Relaxed structures: KNa2AsO4

In KNa2AsO4, a fraction x of the Na atoms was replaced by Au. Every composition used one cell of 8 atoms with 2 of these sites, and the atoms and the lattice relaxed.

KNa2AsO4 (I-42m), relaxed in r2SCAN (VASP):
{"group": "I-42m", "cell": {"a": 5.728, "c": 7.252}, "sites": [["As", "2b", 0, 0, 0.5], ["K", "2a", 0, 0, 0], ["Na", "4d", 0, 0.5, 0.25], ["O", "8i", 0.1741, 0.1741, 0.3673]]}

KNa2AsO4 (I-42m), relaxed in optB86b-vdW (VASP):
{"group": "I-42m", "cell": {"a": 5.769, "c": 7.245}, "sites": [["As", "2b", 0, 0, 0.5], ["K", "2a", 0, 0, 0], ["Na", "4d", 0, 0.5, 0.25], ["O", "8i", 0.1756, 0.1756, 0.3664]]}

KNa2AsO4 (I-42m), relaxed in LDA (SIESTA):
{"group": "I-42m", "cell": {"a": 5.691, "c": 6.972}, "sites": [["As", "2b", 0, 0, 0.5], ["K", "2a", 0, 0, 0], ["Na", "4d", 0, 0.5, 0.25], ["O", "8i", 0.177, 0.177, 0.362]]}

KNaAuAsO4 (I-4), unstable to distortion according to a learned potential, relaxed in PBEsol (Quantum ESPRESSO):
{"group": "I-4", "cell": {"a": 5.847, "c": 7.054}, "sites": [["As", "2b", 0, 0, 0.5], ["Au", "2c", 0, 0.5, 0.25], ["K", "2a", 0, 0, 0], ["Na", "2d", 0, 0.5, 0.75], ["O", "8g", 0.1658, 0.8263, 0.6391]]}

KNaAuAsO4 (I-4), unstable to distortion according to a learned potential, relaxed in optB86b-vdW (VASP):
{"group": "I-4", "cell": {"a": 5.908, "c": 7.018}, "sites": [["As", "2b", 0, 0, 0.5], ["Au", "2c", 0, 0.5, 0.25], ["K", "2a", 0, 0, 0], ["Na", "2d", 0, 0.5, 0.75], ["O", "8g", 0.1642, 0.8235, 0.6411]]}

KNaAuAsO4 (I-4), unstable to distortion according to a learned potential, relaxed in LDA (SIESTA):
{"group": "I-4", "cell": {"a": 5.801, "c": 6.8}, "sites": [["As", "2b", 0, 0, 0.5], ["Au", "2c", 0, 0.5, 0.25], ["K", "2a", 0, 0, 0], ["Na", "2d", 0, 0.5, 0.75], ["O", "8g", 0.1678, 0.8222, 0.6445]]}

KAu2AsO4 (I-42m), unstable to distortion according to a learned potential, relaxed in PBEsol (Quantum ESPRESSO):
{"group": "I-42m", "cell": {"a": 6.004, "c": 6.635}, "sites": [["As", "2b", 0, 0, 0.5], ["Au", "4d", 0, 0.5, 0.25], ["K", "2a", 0, 0, 0], ["O", "8i", 0.1659, 0.1659, 0.3488]]}

KAu2AsO4 (I-42m), unstable to distortion according to a learned potential, relaxed in optB86b-vdW (VASP):
{"group": "I-42m", "cell": {"a": 6.071, "c": 6.669}, "sites": [["As", "2b", 0, 0, 0.5], ["Au", "4d", 0, 0.5, 0.25], ["K", "2a", 0, 0, 0], ["O", "8i", 0.1666, 0.1666, 0.3483]]}

KAu2AsO4 (I-42m), unstable to distortion according to a learned potential, relaxed in LDA (SIESTA):
{"group": "I-42m", "cell": {"a": 5.96, "c": 6.449}, "sites": [["As", "2b", 0, 0, 0.5], ["Au", "4d", 0, 0.5, 0.25], ["K", "2a", 0, 0, 0], ["O", "8i", 0.1698, 0.1698, 0.3441]]}
